Crystal record: AgLi2H3F6 (C2/m)

AgLi2H3F6 was derived from NaLi2H3F6 (C2/m; itself made from LiF2H by substitution) by replacing Na by Ag.

How was it computed?
Structure relaxed by PBEsol in a DFT program. Also run on that structure: the hybrid HSEsol. Relaxed separately: the machine-learned potential PET-MAD-S 1.6.

Computing times, on virtual CPUs of a shared Intel Xeon (Granite Rapids) server
Method | k-points | One run
PBEsol | 5×5×6 | 39 s on 1 CPU
r2SCAN+D4 | 5×5×6 | 31 s on 1 CPU
HSEsol | 3×3×3 | 46 s on 1 CPU
PET-MAD-S 1.6 | n/a | under 1 s on 1 CPU
One run is the wall time to compute the 12-atom cell from scratch, at fixed geometry with those k-points, plus any analysis of its bands, orbitals and charges, which differs between methods.

Where are the atoms?
The crystal is monoclinic (C2/m). Its primitive cell in extended XYZ format, in Å:
12
Lattice="-2.8032 -4.836 0.017 5.5897 0.0063 0.017 -0.9051 1.5687 4.4652" pbc="T T T"
H 3.516 -0.145 2.25
H -1.635 -3.116 2.25
H 0.941 -1.631 2.25
Li -0.003 -3.221 0.017
Li 2.79 -1.609 0.017
F 3.583 -0.28 3.381
F 3.433 -0.019 1.118
F -1.551 -3.242 3.381
F -1.702 -2.981 1.118
F 0.806 -1.397 3.361
F 1.075 -1.864 1.138
Ag 0 0 0

What does the calculation predict?
Property | Method and value
Band gap (eV) | PBEsol gives 3.02, HSEsol gives 5.13
Formation energy (eV/atom) | PBEsol gives −1.985, PET-MAD-S 1.6 gives −2.098
Volume per atom (Å³) | PBEsol gives 10.08, PET-MAD-S 1.6 gives 9.96
Bulk modulus (GPa) | PBEsol gives 43, PET-MAD-S 1.6 gives 46
Harmonic-mean electron mass (m_e) | PBEsol gives 0.679
Shear modulus (GPa) | PBEsol gives 15, PET-MAD-S 1.6 gives 14

In PBEsol the gap is direct; the valence edge is mainly Ag d and F p; the conduction edge is mainly Ag s and Li s.

What is known of its stability?
At 0 K, PBEsol finds no imaginary vibration at the zone centre.